Mg2Ti2Ir2ZnAl (P-4m2)

Mg2Ti2Ir2ZnAl was modelled from Mg2Ti2Ir2GaAl (P-4m2) by replacing Ga by Zn.

The geometry is from PBEsol (VASP, 450 eV cutoff) under symmetry constraints. Values from the machine-learned potential MACE-MPA-0 follow a separate relaxation.

Computing times, on virtual CPUs of a shared Intel Xeon server
Method | k-points | One run
PBEsol (VASP) | 9×9×6 | 95 s on 1 CPU
MACE-MPA-0 | n/a | under 1 s on 1 CPU
One run is the wall time to compute the 8-atom cell from scratch, at fixed geometry with those k-points, plus any analysis of its bands, orbitals and charges, which differs between methods.

The density of states is a broadened average over interpolated bands, and can be 20% or more from the value at the Fermi level itself.

Property | PBEsol | MACE-MPA-0
Formation energy (eV/atom) | −0.514 | −0.495
Volume per atom (Å³) | 14.82 | 15.28
Bulk modulus (GPa) | 155 | 158
Density of states at E_F (states/eV per atom) | 0.96 | n/a
Shear modulus (GPa) | 59 | 49
Debye temperature from elasticity (K) | 353 | 325
Highest phonon at Γ (cm⁻¹) | 386 | 381

It has no band gap in PBEsol, and the states at the Fermi level are mainly Ti d and Ir d.

At 0 K, PBEsol finds no imaginary vibration at the zone centre.

data_Mg2Ti2Ir2ZnAl
_symmetry_space_group_name_H-M 'P-4m2'
_symmetry_Int_Tables_number 115
_cell_length_a 4.376
_cell_length_b 4.376
_cell_length_c 6.192
_cell_angle_alpha 90
_cell_angle_beta 90
_cell_angle_gamma 90
loop_
_atom_site_label
_atom_site_fract_x
_atom_site_fract_y
_atom_site_fract_z
Mg1 0 0.5 0.2422
Al1 0 0 0.5
Ti1 0 0 0
Ti2 0.5 0.5 0.5
Zn1 0.5 0.5 0
Ir1 0.5 0 0.2578